Tetragonal KAgCl2 from first principles

KAgCl2 was derived from NaAgCl2 (P4/mmm; itself made from AgCl by substitution) by replacing Na by K.

Structure relaxed by PBEsol in the program GPAW. Also run on that structure: the hybrid HSE06@PBE (GPAW) and rSCAN (Quantum ESPRESSO). Relaxed separately: the machine-learned potential PET-OMat-S.

Computing times, on virtual CPUs of a shared server
Method | k-points | One run
PBEsol (GPAW) | 8×8×6 | 50 s on 2 CPUs
rSCAN (Quantum ESPRESSO) | 8×8×6 | not given
HSE06@PBE (GPAW) | 4×4×3 | 52 s on 2 CPUs
PET-OMat-S | n/a | under 1 s on 1 CPU
One run is the wall time to compute the 4-atom cell from scratch, at fixed geometry with those k-points, plus any analysis of its bands, orbitals and charges, which differs between methods.

A machine-learned potential finds that this structure, once disturbed, distorts and gains at least 81 meV per atom. The HSE06@PBE k-mesh misses a band edge, which was reached by a step of 0.12 eV along the PBEsol bands.

Tetragonal, P4/mmm (No. 123), with a = 4.105 Å, c = 5.767 Å
K 1d (1/2, 1/2, 1/2)
Cl 1b (0, 0, 1/2), 1c (1/2, 1/2, 0)
Ag 1a (0, 0, 0)

K has 6 Cl at 2.88 to 2.90 Å; Ag has 6 Cl at 2.88 to 2.90 Å.

Band gap (eV): PBEsol gives 1.23, HSE06@PBE gives 2.88, rSCAN gives 1.92
Formation energy (eV/atom): PBEsol gives −1.125, PET-OMat-S gives −1.269
Volume per atom (Å³): PBEsol gives 24.29, PET-OMat-S gives 26.73
Bulk modulus (GPa): PBEsol gives 33, PET-OMat-S gives 25
Harmonic-mean electron mass (m_e): PBEsol gives 0.309
Harmonic-mean hole mass (m_e): PBEsol gives 0.78
Shear modulus (GPa): PBEsol gives 12, PET-OMat-S gives 10
Highest TO phonon at Γ (cm⁻¹): PBEsol gives 253, PET-OMat-S gives 223

In PBEsol the gap is indirect; the valence edge is mainly Ag d and Cl p; the conduction edge is mainly Ag s.

At 0 K, PBEsol finds it unstable, with imaginary vibration at the zone centre (down to 49i cm⁻¹).